Relaxed structures: GaGe2Sb

In GaGe2Sb, a fraction x of the Ga atoms was replaced by Al. Every composition used one cell of 8 atoms with 2 of these sites, and the atoms and the lattice relaxed.

GaGe2Sb (I-42d), relaxed in PBEsol (our DFT code):
{"group": "I-42d", "cell": {"a": 5.904, "c": 11.874}, "sites": [["Ga", "4a", 0, 0, 0], ["Ge", "8d", 0.2202, 0.75, 0.125], ["Sb", "4b", 0, 0, 0.5]]}

GaGe2Sb (I-42d), relaxed in SG4 (VASP):
{"group": "I-42d", "cell": {"a": 5.889, "c": 11.849}, "sites": [["Ga", "4a", 0, 0, 0], ["Ge", "8d", 0.2201, 0.75, 0.125], ["Sb", "4b", 0, 0, 0.5]]}

GaGe2Sb (I-42d), relaxed in HSE06 (our DFT code):
{"group": "I-42d", "cell": {"a": 5.928, "c": 11.907}, "sites": [["Ga", "4a", 0, 0, 0], ["Ge", "8d", 0.2226, 0.75, 0.125], ["Sb", "4b", 0, 0, 0.5]]}

GaGe2Sb (I-42d), relaxed in LDA (CP2K):
{"group": "I-42d", "cell": {"a": 5.844, "c": 11.742}, "sites": [["Ga", "4a", 0, 0, 0], ["Ge", "8d", 0.2195, 0.75, 0.125], ["Sb", "4b", 0, 0, 0.5]]}

AlGaGe4Sb2 (I-4), relaxed in PBEsol (our DFT code):
{"group": "I-4", "cell": {"a": 5.917, "c": 11.919}, "sites": [["Al", "2c", 0, 0.5, 0.25], ["Ga", "2a", 0, 0, 0], ["Ge", "8g", 0.2227, 0.7521, 0.1242], ["Sb", "2b", 0, 0, 0.5], ["Sb", "2d", 0, 0.5, 0.75]]}

AlGaGe4Sb2 (I-4), relaxed in SG4 (VASP):
{"group": "I-4", "cell": {"a": 5.901, "c": 11.89}, "sites": [["Al", "2c", 0, 0.5, 0.25], ["Ga", "2a", 0, 0, 0], ["Ge", "8g", 0.2225, 0.752, 0.1243], ["Sb", "2b", 0, 0, 0.5], ["Sb", "2d", 0, 0.5, 0.75]]}

AlGaGe4Sb2 (I-4), relaxed in HSE06 (our DFT code):
{"group": "I-4", "cell": {"a": 5.937, "c": 11.943}, "sites": [["Al", "2c", 0, 0.5, 0.25], ["Ga", "2a", 0, 0, 0], ["Ge", "8g", 0.2245, 0.7515, 0.1244], ["Sb", "2b", 0, 0, 0.5], ["Sb", "2d", 0, 0.5, 0.75]]}

AlGaGe4Sb2 (I-4), relaxed in LDA (CP2K):
{"group": "I-4", "cell": {"a": 5.856, "c": 11.786}, "sites": [["Al", "2c", 0, 0.5, 0.25], ["Ga", "2a", 0, 0, 0], ["Ge", "8g", 0.2219, 0.7519, 0.1243], ["Sb", "2b", 0, 0, 0.5], ["Sb", "2d", 0, 0.5, 0.75]]}

AlGe2Sb (I-42d), relaxed in PBEsol (our DFT code):
{"group": "I-42d", "cell": {"a": 5.93, "c": 11.959}, "sites": [["Al", "4a", 0, 0, 0], ["Ge", "8d", 0.2253, 0.75, 0.125], ["Sb", "4b", 0, 0, 0.5]]}

AlGe2Sb (I-42d), relaxed in LDA (CP2K):
{"group": "I-42d", "cell": {"a": 5.869, "c": 11.829}, "sites": [["Al", "4a", 0, 0, 0], ["Ge", "8d", 0.2242, 0.75, 0.125], ["Sb", "4b", 0, 0, 0.5]]}
